Relaxed structures: TiTaCo2Al4

In TiTaCo2Al4, a fraction x of the Al atoms was replaced by Ni. Every composition used one cell of 16 atoms with 8 of these sites, and the atoms and the lattice relaxed.

TiTaCo2Al4 (Pmm2), relaxed in PBEsol (VASP):
{"group": "Pmm2", "cell": {"a": 2.886, "b": 4.316, "c": 8.933}, "sites": [["Al", "1b", 0, 0.5, 0.2276], ["Al", "1c", 0.5, 0, 0.2981], ["Al", "1c", 0.5, 0, 0.7441], ["Al", "1d", 0.5, 0.5, 0.9462], ["Co", "1a", 0, 0, 0.5245], ["Co", "1b", 0, 0.5, 0.7285], ["Ta", "1a", 0, 0, 0.0191], ["Ti", "1d", 0.5, 0.5, 0.512]]}

TiTaCo2AlNi3 (Pmm2), relaxed in PBEsol (VASP):
{"group": "Pmm2", "cell": {"a": 3.525, "b": 3.604, "c": 7.608}, "sites": [["Al", "1c", 0.5, 0, 0.7419], ["Co", "1a", 0, 0, 0.4995], ["Co", "1c", 0.5, 0, 0.248], ["Ni", "1b", 0, 0.5, 0.254], ["Ni", "1b", 0, 0.5, 0.7532], ["Ni", "1d", 0.5, 0.5, 0.0005], ["Ta", "1a", 0, 0, 0.0244], ["Ti", "1d", 0.5, 0.5, 0.4785]]}

TiTaCo2Ni4 (Pmm2), spin-polarized, relaxed in PBEsol (VASP):
{"group": "Pmm2", "cell": {"a": 3.554, "b": 3.602, "c": 7.241}, "sites": [["Co", "1a", 0, 0, 0.4963], ["Co", "1c", 0.5, 0, 0.2528], ["Ni", "1b", 0, 0.5, 0.2511], ["Ni", "1b", 0, 0.5, 0.7486], ["Ni", "1c", 0.5, 0, 0.7476], ["Ni", "1d", 0.5, 0.5, 0.0023], ["Ta", "1a", 0, 0, 0.0028], ["Ti", "1d", 0.5, 0.5, 0.4986]]}
